Tetragonal Cs2RbIrF6 from first principles

Cs2RbIrF6 was derived from Cs2RbRuF6 (I4/m) by replacing Ru by Ir.

Structure relaxed by PBEsol in the program Quantum ESPRESSO. Also run on that structure: the hybrid HSE06 (VASP). Relaxed separately: the machine-learned potential PET-OMat-S.

Computing times, on virtual CPUs of a shared Intel Xeon server
Method | k-points | One run
PBEsol (Quantum ESPRESSO) | 6×6×6 | 2.3 min on 6 CPUs
r2SCAN (VASP) | 6×6×6 | not given
v2-sregTM (VASP) | 6×6×6 | not given
HSE06 (VASP) | 6×6×6 | not given
PET-OMat-S | n/a | under 1 s on 1 CPU
One run is the wall time to compute the 10-atom cell from scratch, at fixed geometry with those k-points, plus any analysis of its bands, orbitals and charges, which differs between methods. HSE06 (VASP) takes its exact exchange from every second k-point along each axis.

Spin-orbit coupling is left out of the properties listed below, though the crystal holds Ir.

The crystal is tetragonal (I4/m). Its primitive cell in JSON:
{"lattice_angstrom": [[-3.258, 3.258, 4.6356], [3.258, -3.258, 4.6356], [3.258, 3.258, -4.6356]], "species": ["F", "F", "F", "F", "F", "F", "Rb", "Ir", "Cs", "Cs"], "fractional": [[0.2829, 0.2829, 0.0], [0.7171, 0.7171, 0.0], [0.3102, 0.2564, 0.5666], [0.6898, 0.7436, 0.4334], [0.2564, 0.6898, 0.9461], [0.7436, 0.3102, 0.0539], [0.0, 0.0, 0.0], [0.5, 0.5, 0.0], [0.75, 0.25, 0.5], [0.25, 0.75, 0.5]]}

Property | Method and value
Band gap (eV) | PBEsol gives 2.39, HSE06 gives 4.75
Formation energy (eV/atom) | PBEsol gives −2.281
Volume per atom (Å³) | PBEsol gives 19.68, PET-OMat-S gives 21.06
Bulk modulus (GPa) | PET-OMat-S gives 33

In PBEsol the gap is direct; the valence edge is mainly Ir d and F p; the conduction edge is mainly Ir d. The Bethe-Salpeter method HSE06+BSE in the program VASP has no result, as its attraction between an electron and a hole came out nearly as large as the gap, or larger.

At 0 K, PET-OMat-S finds no imaginary vibration in a supercell of 80 atoms.